Relaxed structures: MgZnO2

Hydrostatic pressure was applied to MgZnO2. The atoms and the lattice relaxed at each pressure.

MgZnO2 (P4/mmm), relaxed in r2SCAN (VASP):
{"group": "P4/mmm", "cell": {"a": 3.001, "c": 4.234}, "sites": [["Mg", "1d", 0.5, 0.5, 0.5], ["O", "1b", 0, 0, 0.5], ["O", "1c", 0.5, 0.5, 0], ["Zn", "1a", 0, 0, 0]]}

MgZnO2 (P4/mmm), at 5 GPa, relaxed in r2SCAN (VASP):
{"group": "P4/mmm", "cell": {"a": 2.974, "c": 4.198}, "sites": [["Mg", "1d", 0.5, 0.5, 0.5], ["O", "1b", 0, 0, 0.5], ["O", "1c", 0.5, 0.5, 0], ["Zn", "1a", 0, 0, 0]]}

MgZnO2 (P4/mmm), at 5 GPa, relaxed in PBEsol (Quantum ESPRESSO):
{"group": "P4/mmm", "cell": {"a": 2.975, "c": 4.2}, "sites": [["Mg", "1d", 0.5, 0.5, 0.5], ["O", "1b", 0, 0, 0.5], ["O", "1c", 0.5, 0.5, 0], ["Zn", "1a", 0, 0, 0]]}

MgZnO2 (P4/mmm), at 10 GPa, relaxed in r2SCAN (VASP):
{"group": "P4/mmm", "cell": {"a": 2.95, "c": 4.165}, "sites": [["Mg", "1d", 0.5, 0.5, 0.5], ["O", "1b", 0, 0, 0.5], ["O", "1c", 0.5, 0.5, 0], ["Zn", "1a", 0, 0, 0]]}

MgZnO2 (P4/mmm), at 10 GPa, relaxed in PBEsol (Quantum ESPRESSO):
{"group": "P4/mmm", "cell": {"a": 2.951, "c": 4.166}, "sites": [["Mg", "1d", 0.5, 0.5, 0.5], ["O", "1b", 0, 0, 0.5], ["O", "1c", 0.5, 0.5, 0], ["Zn", "1a", 0, 0, 0]]}

MgZnO2 (P4/mmm), at 15 GPa, relaxed in r2SCAN (VASP):
{"group": "P4/mmm", "cell": {"a": 2.929, "c": 4.138}, "sites": [["Mg", "1d", 0.5, 0.5, 0.5], ["O", "1b", 0, 0, 0.5], ["O", "1c", 0.5, 0.5, 0], ["Zn", "1a", 0, 0, 0]]}

MgZnO2 (P4/mmm), at 15 GPa, relaxed in PBEsol (Quantum ESPRESSO):
{"group": "P4/mmm", "cell": {"a": 2.929, "c": 4.136}, "sites": [["Mg", "1d", 0.5, 0.5, 0.5], ["O", "1b", 0, 0, 0.5], ["O", "1c", 0.5, 0.5, 0], ["Zn", "1a", 0, 0, 0]]}
